Relaxed structures: Ba3SnO

In Ba3SnO, a fraction x of the Ba atoms was replaced by Sr. Every composition used one cell of 5 atoms with 3 of these sites, and the atoms and the lattice relaxed.

Ba2SrSnO (P4/mmm), relaxed in PBEsol (VASP):
{"group": "P4/mmm", "cell": {"a": 5.356, "c": 5.192}, "sites": [["Ba", "2e", 0, 0.5, 0.5], ["O", "1d", 0.5, 0.5, 0.5], ["Sn", "1a", 0, 0, 0], ["Sr", "1c", 0.5, 0.5, 0]]}

BaSr2SnO (P4/mmm), relaxed in LDA (GPAW):
{"group": "P4/mmm", "cell": {"a": 5.094, "c": 5.268}, "sites": [["Ba", "1c", 0.5, 0.5, 0], ["O", "1d", 0.5, 0.5, 0.5], ["Sn", "1a", 0, 0, 0], ["Sr", "2e", 0, 0.5, 0.5]]}
